Crystal record: Gd2Cu3Ga5 (Ibam)

The starting structure is that of Nd2Ir3Ge5 (Ibam), with Nd replaced by Gd, Ir replaced by Cu, and Ge replaced by Ga.

VASP relaxed the atoms and the lattice in PBE+U, with PBE PAW potentials (Cu, Ga_d, Gd), a 520 eV cutoff, Gaussian smearing of 0.1 eV, U = 6 eV on Gd f and 5×5×5 k-points along the computed cell's own vectors. The spins are collinear and spin–orbit coupling is left out, so no moment has an orbital part. An atom's moment is the part within a sphere round it, so the atoms' moments needn't add up to the cell's. In a test, a search of spin orders like the one below ended with antiparallel spins for three in four known antiferromagnets, and with parallel ones for seven in eight ferromagnets.

Computing times, on virtual CPUs of a shared Intel Xeon server
Method | k-points | Work | Runs | Total CPU time
PBE+U (VASP) | 5×5×5 | 1 cell of 20 atoms, relaxed | 7 | 68 h
A total includes any relaxation, mostly from another method's geometry, and further runs for band edges, spin states, other properties or references, whose cells and meshes can differ.

The PBE+U formation energy is against the pure elements, each relaxed by the same method, and has no fitted corrections. In a test on known compounds, such values lay typically 0.05 eV per atom from measured enthalpies, and over 0.18 in one case of ten. It doesn't show whether the crystal is stable against other compounds.

Net spin moment of the 20-atom cell: PBE+U gives 0.00 μB
Formation energy: PBE+U gives −0.465 eV/atom
Volume: PBE+U gives 17.94 Å³ per atom

In PBE+U the state given has antiparallel spins that cancel, and no gap or one of under 0.1 eV. Its spins started with sizes of 7 μB on Gd. The crystal was first relaxed from a start with parallel spins, and two other patterns of signs were then tried at that geometry. The lower lay 4 meV per atom of Gd below the first state, so it was relaxed in its turn and is the one given. The first had parallel spins, with a net moment of 28.75 μB for this cell. So small a difference leaves the true order open. The relaxation kept the symmetry of the atoms and their starting spins. Any distortions of under 0.02 Å were then averaged out.

The crystal is orthorhombic (Ibam). Its 20-atom cell in fractional coordinates:
a, b, c = 8.368, 8.368, 8.368 Å; α, β, γ = 103.75°, 90.62°, 138.72°
Cu 0.25 0.25 0
Cu 0.75 0.75 0
Cu 0.6302 0.1223 0.7525
Cu 0.3698 0.8777 0.2475
Cu 0.1302 0.3777 0.5078
Cu 0.8698 0.6223 0.4922
Ga 0.25 0.75 0.5
Ga 0.75 0.25 0.5
Ga 0.0107 0.25 0.7607
Ga 0.4893 0.25 0.2393
Ga 0.9893 0.75 0.2393
Ga 0.5107 0.75 0.7607
Ga 0.6105 0.3518 0.9622
Ga 0.3895 0.6482 0.0378
Ga 0.1105 0.1482 0.2587
Ga 0.8895 0.8518 0.7413
Gd 0.8708 0.2582 0.129
Gd 0.1292 0.7418 0.871
Gd 0.3708 0.2418 0.6126
Gd 0.6292 0.7582 0.3874

Spin moments in μB, in the same order of atoms:
PBE+U: 0.00 0.00 0.00 0.00 0.00 0.00 0.00 0.00 0.00 0.00 0.00 0.00 0.00 0.00 0.00 0.00 6.93 6.93 −6.93 −6.93